Computed properties of CsLiNb2O6 (P4/mmm)

This crystal was modelled from RbKNb2O6 (P4/mmm; itself made from KNbO3 by substitution) by replacing Rb by Cs, then replacing K by Li.

Method
We optimised the atoms and lattice with plane-wave r2SCAN in our DFT code, keeping the symmetry. We then ran the hybrid r2SCAN0 (VASP) on the result. For comparison we relaxed it with PBEsol (VASP).

Computing times, on virtual CPUs of a shared Intel Xeon (Granite Rapids) server
Method | k-points | One run
r2SCAN (our DFT code) | 4×4×6 | 42 s on 1 CPU
r2SCAN (VASP) | 4×4×6 | not given
PBEsol (VASP) | 4×4×6 | not given
r2SCAN0 (VASP) | 3×3×3 | not given
One run is the wall time to compute the 10-atom cell from scratch, at fixed geometry with those k-points, plus any analysis of its bands, orbitals and charges, which differs between methods.

A machine-learned potential finds that this structure, once disturbed, distorts and gains at least 158 meV per atom.

Structure
The crystal is tetragonal (P4/mmm). Its primitive cell in JSON:
{"lattice_angstrom": [[0.0, 5.7067, 0.0], [0.0, 0.0, 5.7067], [4.0146, 0.0, 0.0]], "species": ["O", "O", "O", "O", "O", "O", "Li", "Cs", "Nb", "Nb"], "fractional": [[0.2412, 0.2412, 0.5], [0.0, 0.5, 0.0], [0.7588, 0.2412, 0.5], [0.7588, 0.7588, 0.5], [0.5, 0.0, 0.0], [0.2412, 0.7588, 0.5], [0.0, 0.0, 0.0], [0.5, 0.5, 0.0], [0.0, 0.5, 0.5], [0.5, 0.0, 0.5]]}

Stability
At 0 K, PBEsol finds it unstable, with imaginary vibration at the zone centre (down to 259i cm⁻¹).

Properties
Property | Method and value
Band gap (eV) | r2SCAN gives 1.83, r2SCAN0 gives 3.59, PBEsol gives 1.39
Formation energy (eV/atom) | r2SCAN gives −2.525, PBEsol gives −2.444
Volume per atom (Å³) | r2SCAN gives 13.07, PBEsol gives 12.92
Bulk modulus (GPa) | PBEsol gives 186

In r2SCAN the gap is indirect; the valence edge is mainly O p; the conduction edge is mainly Nb d.